Relaxed structures: VTaO4

In VTaO4, every V atom was replaced by Al, Ti or La. Each began in the structure of VTaO4, and the atoms and the lattice relaxed within its symmetry.

VTaO4 (R-3m), spin-polarized, unstable to distortion according to a learned potential, relaxed in r2SCAN+rVV10 (VASP):
{"group": "R-3m", "cell": {"a": 3.52, "c": 16.36}, "sites": [["O", "6c", 0, 0, 0.1225], ["O", "6c", 0, 0, 0.3687], ["Ta", "3a", 0, 0, 0], ["V", "3b", 0, 0, 0.5]]}

TiTaO4 (R-3m), spin-polarized, unstable to distortion according to a learned potential, relaxed in PBE (VASP):
{"group": "R-3m", "cell": {"a": 3.559, "c": 16.645}, "sites": [["O", "6c", 0, 0, 0.122], ["O", "6c", 0, 0, 0.3684], ["Ta", "3a", 0, 0, 0], ["Ti", "3b", 0, 0, 0.5]]}

TiTaO4 (R-3m), spin-polarized, unstable to distortion according to a learned potential, relaxed in r2SCAN+rVV10 (VASP):
{"group": "R-3m", "cell": {"a": 3.532, "c": 16.538}, "sites": [["O", "6c", 0, 0, 0.1215], ["O", "6c", 0, 0, 0.3678], ["Ta", "3a", 0, 0, 0], ["Ti", "3b", 0, 0, 0.5]]}

AlTaO4 (R-3m), held on the lattice of VTaO4, relaxed in PBE (VASP):
{"group": "R-3m", "cell": {"a": 3.552, "c": 16.444}, "sites": [["Al", "3b", 0, 0, 0.5], ["O", "6c", 0, 0, 0.1236], ["O", "6c", 0, 0, 0.3708], ["Ta", "3a", 0, 0, 0]]}
